Relaxed structures: Rb3K2LiSb2

In Rb3K2LiSb2, every Sb atom was replaced by P, As or Bi. Each began in the structure of Rb3K2LiSb2, and the atoms and the lattice relaxed within its symmetry.

Rb3K2LiSb2 (R-3m), relaxed in HSE06:
{"group": "R-3m", "cell": {"a": 6.135, "c": 29.512}, "sites": [["K", "6c", 0, 0, 0.2846], ["Li", "3b", 0, 0, 0.5], ["Rb", "3a", 0, 0, 0], ["Rb", "6c", 0, 0, 0.1306], ["Sb", "6c", 0, 0, 0.4106]]}

Rb3K2LiP2 (R-3m), relaxed in PBEsol:
{"group": "R-3m", "cell": {"a": 5.673, "c": 26.985}, "sites": [["K", "6c", 0, 0, 0.2842], ["Li", "3b", 0, 0, 0.5], ["P", "6c", 0, 0, 0.4118], ["Rb", "3a", 0, 0, 0], ["Rb", "6c", 0, 0, 0.131]]}

Rb3K2LiP2 (R-3m), relaxed in r2SCAN:
{"group": "R-3m", "cell": {"a": 5.732, "c": 27.097}, "sites": [["K", "6c", 0, 0, 0.2849], ["Li", "3b", 0, 0, 0.5], ["P", "6c", 0, 0, 0.4123], ["Rb", "3a", 0, 0, 0], ["Rb", "6c", 0, 0, 0.1321]]}

Rb3K2LiAs2 (R-3m), relaxed in PBEsol:
{"group": "R-3m", "cell": {"a": 5.793, "c": 27.623}, "sites": [["As", "6c", 0, 0, 0.4111], ["K", "6c", 0, 0, 0.2842], ["Li", "3b", 0, 0, 0.5], ["Rb", "3a", 0, 0, 0], ["Rb", "6c", 0, 0, 0.1309]]}

Rb3K2LiAs2 (R-3m), relaxed in r2SCAN:
{"group": "R-3m", "cell": {"a": 5.845, "c": 27.73}, "sites": [["As", "6c", 0, 0, 0.4117], ["K", "6c", 0, 0, 0.2848], ["Li", "3b", 0, 0, 0.5], ["Rb", "3a", 0, 0, 0], ["Rb", "6c", 0, 0, 0.1319]]}

Rb3K2LiBi2 (R-3m), relaxed in PBEsol:
{"group": "R-3m", "cell": {"a": 6.162, "c": 29.712}, "sites": [["Bi", "6c", 0, 0, 0.4092], ["K", "6c", 0, 0, 0.2838], ["Li", "3b", 0, 0, 0.5], ["Rb", "3a", 0, 0, 0], ["Rb", "6c", 0, 0, 0.1306]]}

Rb3K2LiBi2 (R-3m), relaxed in r2SCAN:
{"group": "R-3m", "cell": {"a": 6.227, "c": 29.908}, "sites": [["Bi", "6c", 0, 0, 0.4098], ["K", "6c", 0, 0, 0.2845], ["Li", "3b", 0, 0, 0.5], ["Rb", "3a", 0, 0, 0], ["Rb", "6c", 0, 0, 0.1312]]}

Rb3K2LiAs2 (R-3m), held on the lattice of Rb3K2LiSb2, relaxed in HSE06:
{"group": "R-3m", "cell": {"a": 6.135, "c": 29.513}, "sites": [["As", "6c", 0, 0, 0.4134], ["K", "6c", 0, 0, 0.2831], ["Li", "3b", 0, 0, 0.5], ["Rb", "3a", 0, 0, 0], ["Rb", "6c", 0, 0, 0.1279]]}

Rb3K2LiAs2 (R-3m), held on the lattice of Rb3K2LiSb2, relaxed in PBEsol:
{"group": "R-3m", "cell": {"a": 6.054, "c": 29.192}, "sites": [["As", "6c", 0, 0, 0.4126], ["K", "6c", 0, 0, 0.2831], ["Li", "3b", 0, 0, 0.5], ["Rb", "3a", 0, 0, 0], ["Rb", "6c", 0, 0, 0.1276]]}

Rb3K2LiAs2 (R-3m), held on the lattice of Rb3K2LiSb2, relaxed in r2SCAN:
{"group": "R-3m", "cell": {"a": 6.122, "c": 29.401}, "sites": [["As", "6c", 0, 0, 0.413], ["K", "6c", 0, 0, 0.284], ["Li", "3b", 0, 0, 0.5], ["Rb", "3a", 0, 0, 0], ["Rb", "6c", 0, 0, 0.1278]]}
